Relaxed structures: CsCrI3

In CsCrI3, one I atom in 24 (site 1 of 2) was replaced by Cl, Se or Te. All runs used one cell of 40 atoms, in which the atoms and the lattice relaxed.

CsCrI3 (Pbcn), spin-polarized, relaxed in PBEsol:
{"group": "Pbcn", "cell": {"a": 7.952, "b": 13.827, "c": 6.693}, "sites": [["Cr", "4a", 0, 0, 0], ["Cs", "4c", 0, 0.333, 0.25], ["I", "4c", 0, 0.164, 0.75], ["I", "8d", 0.247, 0.0818, 0.2495]]}

Cl substituting for I (site 1 of 2) in CsCrI3 (Pbcn), 1 in 24, spin-polarized, relaxed in PBEsol:
40
Lattice="-7.9406 0 -6.6644 7.9411 0 -6.6649 0 -13.8108 0" pbc="T T T"
Cr 0.001 -13.808 -13.286
I -1.986 -12.621 -11.66
Cs 0 -9.186 -11.663
I 1.987 -5.748 -11.661
Cl 0 -1.807 -11.663
Cr -0.001 -13.808 -10.04
Cr -3.964 -6.904 -9.998
Cr 3.964 -6.902 -9.999
I 0.001 -11.587 -8.354
I -1.95 -1.179 -8.38
I 1.95 -1.177 -8.384
Cs -3.97 -11.526 -8.331
Cs 3.971 -11.525 -8.331
I -5.937 -8.046 -8.327
I -2.003 -8.046 -8.334
I 2.004 -8.045 -8.331
I 5.937 -8.045 -8.331
I -3.97 -4.64 -8.331
Cs -0.001 -4.635 -8.323
I 3.971 -4.638 -8.331
I -5.991 -1.179 -8.281
I 5.991 -1.177 -8.277
Cr -3.976 -6.904 -6.663
Cr 3.978 -6.902 -6.663
Cr 0 -0.053 -6.684
I -1.959 -12.731 -4.997
I 1.959 -12.731 -5
I -5.955 -12.621 -5.001
I -3.972 -9.17 -4.998
Cs 0 -9.223 -4.998
I 3.972 -9.17 -4.999
I -2.012 -5.774 -5
I 2.012 -5.774 -4.997
I 5.955 -5.748 -5.001
Cs -4.014 -2.296 -4.998
I 0 -2.317 -4.998
Cs 4.014 -2.296 -4.999
Cr 0 -0.053 -3.313
Cs 0.001 -4.635 -1.674
I 0 -11.587 -1.643

Se substituting for I (site 1 of 2) in CsCrI3 (Pbcn), 1 in 24, spin-polarized, relaxed in PBEsol:
40
Lattice="-7.9236 0 -6.6661 7.923 0 -6.6654 0 -13.8109 0" pbc="T T T"
Cr -0.001 -0.08 -13.253
I -1.951 -12.613 -11.666
I 1.949 -12.613 -11.665
Cs -0.001 -9.182 -11.665
Se -0.001 -1.913 -11.665
Cr 0 -0.08 -10.077
Cr 3.959 -6.899 -9.996
I 0 -11.632 -8.375
Cs -0.001 -4.577 -8.411
I -1.939 -1.167 -8.378
I 1.936 -1.166 -8.375
Cs -3.962 -11.524 -8.332
Cs 3.961 -11.523 -8.332
I -5.929 -8.038 -8.331
I -1.995 -8.038 -8.334
I 1.995 -8.037 -8.336
I 5.927 -8.037 -8.328
I -3.962 -4.645 -8.332
I 3.961 -4.643 -8.332
I -5.985 -1.167 -8.286
I 5.986 -1.166 -8.289
Cr -3.961 -6.899 -6.667
Cr 3.964 -6.899 -6.668
Cr -0.002 -0.045 -6.653
I -1.966 -12.712 -5.003
I 1.966 -12.712 -4.996
I -3.958 -9.161 -4.999
Cs 0 -9.204 -4.999
I 3.958 -9.161 -5
I -5.938 -5.76 -5
I -2.01 -5.763 -4.998
I 2.009 -5.763 -5
I 5.937 -5.76 -4.999
Cs -4.13 -2.285 -4.999
I 0 -2.296 -4.999
Cs 4.129 -2.285 -5
Cr 3.961 -6.899 -3.331
Cr 0.001 -0.045 -3.345
I -0.001 -11.632 -1.624
Cs 0 -4.577 -1.588

Te substituting for I (site 1 of 2) in CsCrI3 (Pbcn), 1 in 24, spin-polarized, relaxed in PBEsol:
40
Lattice="-7.9372 0 -6.6805 7.9378 0 -6.6812 0 -13.824 0" pbc="T T T"
Cr 0.001 -0.061 -13.331
I -1.942 -12.662 -11.693
I 1.943 -12.662 -11.69
Cs 0.001 -9.2 -11.692
Te 0.001 -2.139 -11.692
Cr 0 -0.061 -10.052
I 0.001 -11.613 -8.39
Cs -3.968 -11.52 -8.351
Cs 3.969 -11.519 -8.351
I -5.935 -8.041 -8.35
I -2.002 -8.041 -8.352
I 2.004 -8.04 -8.35
I 5.934 -8.04 -8.352
I -3.968 -4.652 -8.351
Cs -0.001 -4.58 -8.413
I 3.969 -4.649 -8.351
I -1.948 -1.14 -8.366
I 1.946 -1.139 -8.359
Cr -3.963 -6.91 -6.68
Cr 3.965 -6.909 -6.682
Cr 0.001 -0.019 -6.661
I -1.965 -12.694 -5.015
I 1.965 -12.694 -5.006
I -3.964 -9.173 -5.01
Cs 0 -9.203 -5.011
I 3.964 -9.173 -5.011
I -5.921 -5.775 -5.009
I -2.002 -5.775 -5.011
I 2.003 -5.775 -5.01
I 5.921 -5.775 -5.013
Cs -4.033 -2.303 -5.011
I 0 -2.28 -5.011
Cs 4.034 -2.303 -5.01
Cr 0 -0.019 -3.36
Cr -3.965 -6.909 -3.339
Cr 3.963 -6.91 -3.341
I -1.946 -1.139 -1.662
I 1.948 -1.14 -1.655
I 0 -11.613 -1.631
Cs 0.001 -4.58 -1.609
